Monoclinic CdCrGeO5 from first principles

The starting structure is that of CaTiGeO5 (C2/c), with Ti replaced by Cr, and Ca replaced by Cd.

Method
VASP relaxed the atoms and the lattice in PBE+U, with PBE PAW potentials (O, Cr_pv, Ge_d, Cd), a 520 eV cutoff, Gaussian smearing of 0.05 eV, U = 3.7 eV on Cr d and 5×5×4 k-points along the computed cell's own vectors. r2SCAN was run once at that geometry, with no U, from the same starting spins. Its potential for Cr has the 3p shell in the core. The spins are collinear and spin–orbit coupling is left out, so no moment has an orbital part. An atom's moment is the part within a sphere round it, so the atoms' moments needn't add up to the cell's. In a test, such moments on V to Ni lay typically 0.2 to 0.4 μB from measured ordered moments. In a test, a search of spin orders like the one below ended with antiparallel spins for three in four known antiferromagnets, and with parallel ones for seven in eight ferromagnets.

Computing times, on virtual CPUs of a shared Intel Xeon server
Method | k-points | Work | Runs | Total CPU time
PBE+U (VASP) | 5×5×4 | 1 cell of 16 atoms, relaxed | 4 | 82 min
r2SCAN (VASP) | 5×5×4 | 1 cell of 16 atoms, fixed geometry | 1 | 54 min
A total includes any relaxation, mostly from another method's geometry, and further runs for band edges, spin states, other properties or references, whose cells and meshes can differ.

The PBE+U formation energy is against the pure elements, each relaxed by the same method but with no U on Cr. It includes the fitted corrections of Wang et al. (2021) that the Materials Project uses: −0.687 eV for each O and −1.999 eV for each Cr. In a test on known compounds, such values lay typically 0.05 eV per atom from measured enthalpies, and over 0.18 in one case of ten. It doesn't show whether the crystal is stable against other compounds.

Results
Net spin moment of the 16-atom cell: PBE+U gives 4.00 μB, r2SCAN gives 4.00 μB
Formation energy: PBE+U gives −1.910 eV/atom
Volume: PBE+U gives 12.25 Å³ per atom

In PBE+U the state given has parallel spins, and a gap at the computed k-points. Its spins started with sizes of 4 μB on Cr. The crystal was first relaxed from a start with parallel spins, and one other pattern of signs was then tried at that geometry. The first state is the one given. The other had antiparallel spins that cancel, and lay 30 meV per atom of Cr above it. An order that wasn't tried may lie lower. The relaxation kept the symmetry of the atoms and their starting spins. Any distortions of under 0.02 Å were then averaged out.

Structure
The crystal is monoclinic (C2/c). Its 16-atom cell in POSCAR format:
CdCrGeO5
1.0
3.4127 -4.4353 -0.0235
3.4127 4.4353 -0.0235
-3.0014 0 6.4935
O Cr Ge Cd
10 2 2 2
Direct
0.5644 0.4356 0.25
0.4356 0.5644 0.75
0.2379 0.1512 0.4057
0.8488 0.7621 0.0943
0.7621 0.8488 0.5943
0.1512 0.2379 0.9057
0.6214 0.1946 0.9044
0.8054 0.3786 0.5956
0.3786 0.8054 0.0956
0.1946 0.6214 0.4044
0.5 0.5 0
0.5 0.5 0.5
0.1779 0.8221 0.25
0.8221 0.1779 0.75
0.1789 0.8211 0.75
0.8211 0.1789 0.25

Spin moments in μB, in the same order of atoms:
PBE+U: −0.16 −0.16 −0.04 −0.04 −0.04 −0.04 −0.01 −0.01 −0.01 −0.01 2.23 2.23 0.01 0.01 0.02 0.02
r2SCAN: −0.19 −0.19 −0.03 −0.03 −0.03 −0.03 0.00 0.00 0.00 0.00 2.19 2.19 0.01 0.01 0.02 0.02